Relaxed structures: Y6SnGeC2

In Y6SnGeC2, every Ge atom was replaced by Al, Si or In. Each began in the structure of Y6SnGeC2, and the atoms and the lattice relaxed within its symmetry.

Y6SnGeC2 (Fm-3m), relaxed in GAM (VASP):
{"group": "Fm-3m", "cell": {"a": 9.753}, "sites": [["C", "8c", 0.25, 0.25, 0.25], ["Ge", "4a", 0, 0, 0], ["Sn", "4b", 0, 0, 0.5], ["Y", "24d", 0, 0.25, 0.25]]}

Y6SnGeC2 (Fm-3m), relaxed in r2SCAN+SOC (our DFT code):
{"group": "Fm-3m", "cell": {"a": 9.699}, "sites": [["C", "8c", 0.25, 0.25, 0.25], ["Ge", "4a", 0, 0, 0], ["Sn", "4b", 0, 0, 0.5], ["Y", "24d", 0, 0.25, 0.25]]}

Y6SnGeC2 (Fm-3m), relaxed in LDA (CP2K):
{"group": "Fm-3m", "cell": {"a": 9.5}, "sites": [["C", "8c", 0.25, 0.25, 0.25], ["Ge", "4a", 0, 0, 0], ["Sn", "4b", 0, 0, 0.5], ["Y", "24d", 0, 0.25, 0.25]]}

Y6AlSnC2 (Fm-3m), relaxed in PBEsol (our DFT code):
{"group": "Fm-3m", "cell": {"a": 9.668}, "sites": [["Al", "4a", 0, 0, 0], ["C", "8c", 0.25, 0.25, 0.25], ["Sn", "4b", 0, 0, 0.5], ["Y", "24d", 0, 0.25, 0.25]]}

Y6AlSnC2 (Fm-3m), relaxed in WC (GPAW):
{"group": "Fm-3m", "cell": {"a": 9.666}, "sites": [["Al", "4a", 0, 0, 0], ["C", "8c", 0.25, 0.25, 0.25], ["Sn", "4b", 0, 0, 0.5], ["Y", "24d", 0, 0.25, 0.25]]}

Y6AlSnC2 (Fm-3m), relaxed in r2SCAN+SOC (our DFT code):
{"group": "Fm-3m", "cell": {"a": 9.769}, "sites": [["Al", "4a", 0, 0, 0], ["C", "8c", 0.25, 0.25, 0.25], ["Sn", "4b", 0, 0, 0.5], ["Y", "24d", 0, 0.25, 0.25]]}

Y6AlSnC2 (Fm-3m), relaxed in HSE06 (our DFT code):
{"group": "Fm-3m", "cell": {"a": 9.751}, "sites": [["Al", "4a", 0, 0, 0], ["C", "8c", 0.25, 0.25, 0.25], ["Sn", "4b", 0, 0, 0.5], ["Y", "24d", 0, 0.25, 0.25]]}

Y6SnSiC2 (Fm-3m), relaxed in PBEsol (our DFT code):
{"group": "Fm-3m", "cell": {"a": 9.585}, "sites": [["C", "8c", 0.25, 0.25, 0.25], ["Si", "4a", 0, 0, 0], ["Sn", "4b", 0, 0, 0.5], ["Y", "24d", 0, 0.25, 0.25]]}

Y6SnSiC2 (Fm-3m), relaxed in WC (GPAW):
{"group": "Fm-3m", "cell": {"a": 9.584}, "sites": [["C", "8c", 0.25, 0.25, 0.25], ["Si", "4a", 0, 0, 0], ["Sn", "4b", 0, 0, 0.5], ["Y", "24d", 0, 0.25, 0.25]]}

Y6SnSiC2 (Fm-3m), relaxed in r2SCAN+SOC (our DFT code):
{"group": "Fm-3m", "cell": {"a": 9.687}, "sites": [["C", "8c", 0.25, 0.25, 0.25], ["Si", "4a", 0, 0, 0], ["Sn", "4b", 0, 0, 0.5], ["Y", "24d", 0, 0.25, 0.25]]}

Y6SnSiC2 (Fm-3m), relaxed in HSE06 (our DFT code):
{"group": "Fm-3m", "cell": {"a": 9.667}, "sites": [["C", "8c", 0.25, 0.25, 0.25], ["Si", "4a", 0, 0, 0], ["Sn", "4b", 0, 0, 0.5], ["Y", "24d", 0, 0.25, 0.25]]}

Y6InSnC2 (Fm-3m), relaxed in PBEsol (our DFT code):
{"group": "Fm-3m", "cell": {"a": 9.697}, "sites": [["C", "8c", 0.25, 0.25, 0.25], ["In", "4a", 0, 0, 0], ["Sn", "4b", 0, 0, 0.5], ["Y", "24d", 0, 0.25, 0.25]]}

Y6InSnC2 (Fm-3m), relaxed in GAM (VASP):
{"group": "Fm-3m", "cell": {"a": 9.853}, "sites": [["C", "8c", 0.25, 0.25, 0.25], ["In", "4a", 0, 0, 0], ["Sn", "4b", 0, 0, 0.5], ["Y", "24d", 0, 0.25, 0.25]]}

Y6InSnC2 (Fm-3m), relaxed in WC (GPAW):
{"group": "Fm-3m", "cell": {"a": 9.693}, "sites": [["C", "8c", 0.25, 0.25, 0.25], ["In", "4a", 0, 0, 0], ["Sn", "4b", 0, 0, 0.5], ["Y", "24d", 0, 0.25, 0.25]]}

Y6InSnC2 (Fm-3m), relaxed in r2SCAN+SOC (our DFT code):
{"group": "Fm-3m", "cell": {"a": 9.801}, "sites": [["C", "8c", 0.25, 0.25, 0.25], ["In", "4a", 0, 0, 0], ["Sn", "4b", 0, 0, 0.5], ["Y", "24d", 0, 0.25, 0.25]]}

Y6InSnC2 (Fm-3m), relaxed in HSE06 (our DFT code):
{"group": "Fm-3m", "cell": {"a": 9.786}, "sites": [["C", "8c", 0.25, 0.25, 0.25], ["In", "4a", 0, 0, 0], ["Sn", "4b", 0, 0, 0.5], ["Y", "24d", 0, 0.25, 0.25]]}

Y6InSnC2 (Fm-3m), relaxed in LDA (CP2K):
{"group": "Fm-3m", "cell": {"a": 9.596}, "sites": [["C", "8c", 0.25, 0.25, 0.25], ["In", "4a", 0, 0, 0], ["Sn", "4b", 0, 0, 0.5], ["Y", "24d", 0, 0.25, 0.25]]}

Y6InSnC2 (Fm-3m), held on the lattice of Y6SnGeC2, relaxed in r2SCAN (our DFT code):
{"group": "Fm-3m", "cell": {"a": 9.701}, "sites": [["C", "8c", 0.25, 0.25, 0.25], ["In", "4a", 0, 0, 0], ["Sn", "4b", 0, 0, 0.5], ["Y", "24d", 0, 0.25, 0.25]]}

Y6InSnC2 (Fm-3m), held on the lattice of Y6SnGeC2, relaxed in PBEsol (our DFT code):
{"group": "Fm-3m", "cell": {"a": 9.6}, "sites": [["C", "8c", 0.25, 0.25, 0.25], ["In", "4a", 0, 0, 0], ["Sn", "4b", 0, 0, 0.5], ["Y", "24d", 0, 0.25, 0.25]]}

Y6InSnC2 (Fm-3m), held on the lattice of Y6SnGeC2, relaxed in WC (GPAW):
{"group": "Fm-3m", "cell": {"a": 9.599}, "sites": [["C", "8c", 0.25, 0.25, 0.25], ["In", "4a", 0, 0, 0], ["Sn", "4b", 0, 0, 0.5], ["Y", "24d", 0, 0.25, 0.25]]}

Y6InSnC2 (Fm-3m), held on the lattice of Y6SnGeC2, relaxed in r2SCAN+SOC (our DFT code):
{"group": "Fm-3m", "cell": {"a": 9.699}, "sites": [["C", "8c", 0.25, 0.25, 0.25], ["In", "4a", 0, 0, 0], ["Sn", "4b", 0, 0, 0.5], ["Y", "24d", 0, 0.25, 0.25]]}

Y6InSnC2 (Fm-3m), held on the lattice of Y6SnGeC2, relaxed in HSE06 (our DFT code):
{"group": "Fm-3m", "cell": {"a": 9.683}, "sites": [["C", "8c", 0.25, 0.25, 0.25], ["In", "4a", 0, 0, 0], ["Sn", "4b", 0, 0, 0.5], ["Y", "24d", 0, 0.25, 0.25]]}
